Crystal record: LaCo3B4O12 (R32)

LaCo3B4O12 was modelled from LaFe3B4O12 (R32) by replacing Fe by Co.

We optimised the atoms and lattice with plane-wave PBEsol in VASP, keeping the symmetry. We then ran the hybrid HSEsol (VASP) on the result. For comparison we relaxed it with the machine-learned potential SevenNet-0.

Computing times, on virtual CPUs of a shared Intel Xeon server
Method | k-points | One run
PBEsol (VASP) | 6×6×6 | 96 s on 8 CPUs
revTPSS (VASP) | 6×6×6 | 15 min on 6 CPUs
HSEsol (VASP) | 3×3×3 | 6.5 min on 16 CPUs
SevenNet-0 | n/a | under 1 s on 1 CPU
One run is the wall time to compute the 20-atom cell from scratch, at fixed geometry with those k-points, plus any analysis of its bands, orbitals and charges, which differs between methods.

The properties listed below are for a state with no moment on Co.

The crystal is trigonal (R32). Its primitive cell in extended XYZ format, in Å:
20
Lattice="0 -5.3868 2.4335 4.6651 2.6934 2.4335 -4.6651 2.6934 2.4335" pbc="T T T"
B 2.027 3.512 3.65
B -4.055 0 3.65
B 2.027 -3.512 3.65
B 0 0 3.65
O 2.771 2.389 3.848
O 2.771 -2.389 3.452
O -3.454 -1.206 3.452
O 0.683 3.594 3.452
O -0.698 1.208 3.65
O 1.395 0 3.65
O -0.698 -1.208 3.65
O -1.935 3.351 3.65
O 3.869 0 3.65
O -1.935 -3.351 3.65
O 0.683 -3.594 3.848
O -3.454 1.206 3.848
Co 2.621 -0.847 2.434
Co -0.577 2.693 2.434
Co -2.044 -1.846 2.434
La 0 0 0

Property | Method and value
Band gap (eV) | PBEsol gives 0.68, HSEsol gives 3.82
Formation energy (eV/atom) | PBEsol gives −2.055
Volume per atom (Å³) | PBEsol gives 9.17, SevenNet-0 gives 10.36
Bulk modulus (GPa) | SevenNet-0 gives 92
Harmonic-mean electron mass (m_e) | PBEsol gives 1.721

In PBEsol the gap is nearly direct; the valence edge is mainly Co d and O p; the conduction edge is mainly Co d.

At 0 K, SevenNet-0 finds no imaginary vibration at the zone centre.